Computed properties of Mg3RuPd2InGa2 (Amm2)

This crystal was built from Mg3RuPd2Sn3 (P-62m) by replacing Sn by Ge, then replacing 33.3% of the Ge by In in an ordered pattern, then replacing Ge by Ga.

r2SCAN: meta-GGA DFT, gave the structure
HSE06: hybrid DFT, relaxed for itself
PBEsol: plane-wave DFT, relaxed for itself
PET-MAD-S 1.6: machine-learned potential, relaxed for itself

Computing times, on virtual CPUs of a shared AMD EPYC server
Method | k-points | One run
r2SCAN | 6×6×11 | 2.2 min on 1 CPU
PBEsol | 6×6×11 | 80 s on 1 CPU
r2SCAN+rVV10+SOC | 6×6×11 | 2.5 min on 2 CPUs
HSE06 | 6×6×10 | 87 s on 8 CPUs
HISS | 6×6×10 | 1.8 min on 8 CPUs
PET-MAD-S 1.6 | n/a | under 1 s on 1 CPU
One run is the wall time to compute the 9-atom cell from scratch, at fixed geometry with those k-points, plus any analysis of its bands, orbitals and charges, which differs between methods.

HSE06 tends to make a metal's bands too wide and its moments too large, so a GGA is often nearer to measurement. The density of states is a broadened average over interpolated bands, and can be 20% or more from the value at the Fermi level itself.

data_Mg3RuPd2InGa2
_symmetry_space_group_name_H-M 'Amm2'
_symmetry_Int_Tables_number 38
_cell_length_a 3.217
_cell_length_b 12.747
_cell_length_c 7.424
_cell_angle_alpha 90
_cell_angle_beta 90
_cell_angle_gamma 90
loop_
_atom_site_label
_atom_site_fract_x
_atom_site_fract_y
_atom_site_fract_z
Mg1 0 0 0.382
Mg2 0 0.3024 0.3059
Ru1 0 0 0.0168
Pd1 0.5 0.1713 0.4953
In1 0.5 0 0.7224
Ga1 0.5 0.1374 0.1382

At 0 K, PBEsol finds no imaginary vibration at the zone centre.

Property | r2SCAN | HSE06 | PBEsol | PET-MAD-S 1.6
Formation energy (eV/atom) | −0.447 | −0.539 | −0.432 | −0.468
Volume per atom (Å³) | 16.91 | 17.01 | 16.68 | 16.80
Bulk modulus (GPa) | 100 | n/a | 101 | 92
Density of states at E_F (states/eV per atom) | 0.33 | 0.27 | 0.37 | n/a
Shear modulus (GPa) | 39 | n/a | 40 | 36
Debye temperature from elasticity (K) | 306 | n/a | 310 | 295
Highest phonon at Γ (cm⁻¹) | n/a | n/a | 281 | 281

It has no band gap in r2SCAN. It has none in HSE06 or HISS either.